Relaxed structures: CuAlTi2O6

One point defect at a time was put into CuAlTi2O6: Al vacancy; Cu vacancy. The perfect cell has 40 atoms. Its lattice was held, and the atoms relaxed.

CuAlTi2O6 (R3), relaxed in PBEsol:
{"group": "R3", "cell": {"a": 4.998, "c": 13.454}, "sites": [["Al", "3a", 0, 0, 0.6493], ["Cu", "3a", 0, 0, 0.3698], ["O", "9b", 0.0141, 0.6805, 0.2446], ["O", "9b", 0.0246, 0.3948, 0.4141], ["Ti", "3a", 0, 0, 0.1477], ["Ti", "3a", 0, 0, 0.8571]]}

A neutral Al vacancy in CuAlTi2O6 (R3), 40-atom cell, spin-polarized, relaxed in PBEsol:
{"group": "R3", "cell": {"a": 9.996, "c": 13.454}, "sites": [["Al", "9b", 0.0034, 0.5011, 0.649], ["Cu", "3a", 0, 0, 0.3603], ["Cu", "9b", 0.0086, 0.5047, 0.355], ["O", "9b", 0.007, 0.6709, 0.5849], ["O", "9b", 0.0101, 0.1922, 0.5792], ["O", "9b", 0.025, 0.8469, 0.081], ["O", "9b", 0.0266, 0.3452, 0.0786], ["O", "9b", 0.154, 0.6814, 0.0845], ["O", "9b", 0.1618, 0.4942, 0.5786], ["O", "9b", 0.1631, 0.1527, 0.7581], ["O", "9b", 0.1636, 0.0088, 0.2457], ["Ti", "3a", 0, 0, 0.1436], ["Ti", "3a", 0, 0, 0.8407], ["Ti", "9b", 0.0001, 0.4958, 0.1475], ["Ti", "9b", 0.167, 0.3357, 0.1933]]}

A neutral Cu vacancy in CuAlTi2O6 (R3), 40-atom cell, spin-polarized, relaxed in PBEsol:
{"group": "R3", "cell": {"a": 9.996, "c": 13.454}, "sites": [["Al", "3a", 0, 0, 0.6501], ["Al", "9b", 0.1692, 0.3391, 0.9835], ["Cu", "9b", 0.1678, 0.3358, 0.6973], ["O", "9b", 0.0073, 0.6679, 0.5797], ["O", "9b", 0.0081, 0.1681, 0.5788], ["O", "9b", 0.0296, 0.8525, 0.0819], ["O", "9b", 0.0308, 0.3527, 0.0801], ["O", "9b", 0.142, 0.6795, 0.0823], ["O", "9b", 0.1537, 0.1374, 0.7484], ["O", "9b", 0.1597, 0.493, 0.5797], ["O", "9b", 0.1686, 0.0068, 0.242], ["Ti", "3a", 0, 0, 0.1521], ["Ti", "3a", 0, 0, 0.8599], ["Ti", "9b", 0.0005, 0.5007, 0.8573], ["Ti", "9b", 0.0039, 0.504, 0.1451]]}
